Crystal record: Cr3Mn3Ge2 (P-6m2)

This crystal was derived from Cr3Fe3Ge2 (P-6m2; itself made from Mn3Sn by substitution) by replacing Fe by Mn.

Structure relaxed by PBE in the program VASP. Relaxed separately: the machine-learned potential MACE-MPA-0.

Computing times, on virtual CPUs of a shared Intel Xeon (Granite Rapids) server
Method | k-points | One run
PBE (VASP) | 9×9×9 | not given
r2SCAN (our DFT code) | 9×9×9 | 4 min on 2 CPUs
MACE-MPA-0 | n/a | under 1 s on 1 CPU
One run is the wall time to compute the 8-atom cell from scratch, at fixed geometry with those k-points, plus any analysis of its bands, orbitals and charges, which differs between methods.

The density of states is a broadened average over interpolated bands, and can be 20% or more from the value at the Fermi level itself. The formation energy's elemental references include antiferromagnetic fcc Mn. The spins were started parallel, and another order may lie lower.

The crystal is hexagonal (P-6m2). Its primitive cell in extended XYZ format, in Å:
8
Lattice="5.16 0 0 -2.58 4.4687 0 0 0 4.2156" pbc="T T T"
Cr 0 1.418 0
Cr 1.352 3.76 0
Cr -1.352 3.76 0
Mn 2.58 3.03 2.108
Mn 1.246 0.719 2.108
Mn 3.914 0.719 2.108
Ge 2.58 1.49 0
Ge 0 2.979 2.108

Formation energy (eV/atom): PBE gives −0.021, MACE-MPA-0 gives −0.023
Spin moment per atom (μB): PBE gives 0.50
Volume per atom (Å³): PBE gives 12.15, MACE-MPA-0 gives 12.14
Density of states at E_F (states/eV per atom): PBE gives 0.80

It has no band gap in PBE, and the states at the Fermi level are mainly Cr d and Mn d.

At 0 K, MACE-MPA-0 finds it unstable, with imaginary vibration at the zone centre (down to 41i cm⁻¹).